Cs4Sn3PbCl12 (Im-3m)

This crystal was derived from CsPbBr3 (Pm-3m) by replacing Br by Cl, then replacing 75% of the Pb by Sn in an ordered pattern.

Structure relaxed by PBEsol in the program VASP. Relaxed separately: the machine-learned potential MACE-MPA-0.

Computing times, on virtual CPUs of a shared server
Method | k-points | One run
PBEsol (VASP) | 3×3×3 | 6.9 min on 1 CPU
MACE-MPA-0 | n/a | under 1 s on 1 CPU
One run is the wall time to compute the 20-atom cell from scratch, at fixed geometry with those k-points, plus any analysis of its bands, orbitals and charges, which differs between methods.

A machine-learned potential finds that this structure, once disturbed, distorts and gains at least 8 meV per atom. Spin-orbit coupling is left out of the properties listed below, though the crystal holds Pb.

The crystal is cubic (Im-3m). Its primitive cell in extended XYZ format, in Å:
20
Lattice="5.5384 5.5384 5.5384 -5.5384 5.5384 -5.5384 -5.5384 -5.5384 5.5384" pbc="T T T"
Cl -2.769 -2.769 5.538
Cl -2.769 2.769 0.032
Cl 2.769 2.769 5.538
Cl -2.769 2.769 5.507
Cl -2.769 5.57 -2.769
Cl -2.769 0 2.769
Cl -2.769 5.538 2.769
Cl 2.769 5.507 2.769
Cl 0 2.769 2.769
Cl -5.538 2.769 2.769
Cl -5.507 -2.769 2.769
Cl -5.57 2.769 -2.769
Cs 0 0 0
Cs -5.538 0 0
Cs 0 0 5.538
Cs 0 5.538 0
Sn 2.769 2.769 2.769
Sn -2.769 2.769 2.769
Sn -2.769 -2.769 2.769
Pb -2.769 2.769 -2.769

Property | PBEsol | MACE-MPA-0
Band gap (eV) | 0.83 | n/a
Formation energy (eV/atom) | −1.499 | −1.589
Volume per atom (Å³) | 33.98 | 36.33
Bulk modulus (GPa) | n/a | 23

In PBEsol the gap is direct in this ordered cell; the valence edge is mainly Cl p and Sn s; the conduction edge is mainly Sn p.

At 0 K, MACE-MPA-0 finds it unstable, with imaginary vibration at the zone centre (down to 70i cm⁻¹).